Computed properties of Ga2AlBN4 (Pm)

The starting structure is that of GaN (P6_3mc), with 1/4 of the Ga replaced by B and 1/4 of the Ga replaced by Al in one ordered arrangement.

How was it computed?
We optimised the atoms and lattice with plane-wave PBE in VASP, keeping the symmetry. We then ran the hybrid HSE06@PBE (GPAW) on the result. For comparison we relaxed it with the machine-learned potential MACE-MPA-0.

Computing times, on virtual CPUs of a shared server
Method | k-points | One run
PBE (VASP) | 5×8×5 | not given
HSE06@PBE (GPAW) | 3×5×3 | 82 s on 2 CPUs
MACE-MPA-0 | n/a | under 1 s on 1 CPU
One run is the wall time to compute the 8-atom cell from scratch, at fixed geometry with those k-points, plus any analysis of its bands, orbitals and charges, which differs between methods.

A machine-learned potential finds that this structure, once disturbed, distorts and gains at least 54 meV per atom.

Where are the atoms?
The crystal is monoclinic (Pm). Its primitive cell in extended XYZ format, in Å:
8
Lattice="4.9169 0 -0.0271 0 3.045 0 -0.0288 0 5.3042" pbc="T T T"
B 2.393 1.522 4.474
N 0.827 1.522 4.369
N 3.012 0 3.708
N 0.512 0 1.808
N 2.966 1.522 0.632
Al 0.033 0 3.589
Ga 2.449 0 1.768
Ga 4.903 1.522 0.773

Al has 4 N at 1.84 to 1.94 Å; Ga has 4 N at 1.90 to 2.02 Å; B has 4 N at 1.56 to 1.81 Å.

What does the calculation predict?
Property | Method and value
Band gap (eV) | PBE gives 2.74, HSE06@PBE gives 4.03
Formation energy (eV/atom) | PBE gives −0.673, MACE-MPA-0 gives −0.715
Volume per atom (Å³) | PBE gives 9.93, MACE-MPA-0 gives 9.80
Harmonic-mean electron mass (m_e) | PBE gives 0.292
Harmonic-mean hole mass (m_e) | PBE gives 0.59

In PBE the gap is direct; the valence edge is mainly N p; the conduction edge is mainly N s and Ga s.

What is known of its stability?
At 0 K, MACE-MPA-0 finds it unstable, with imaginary vibration at the zone centre (down to 247i cm⁻¹).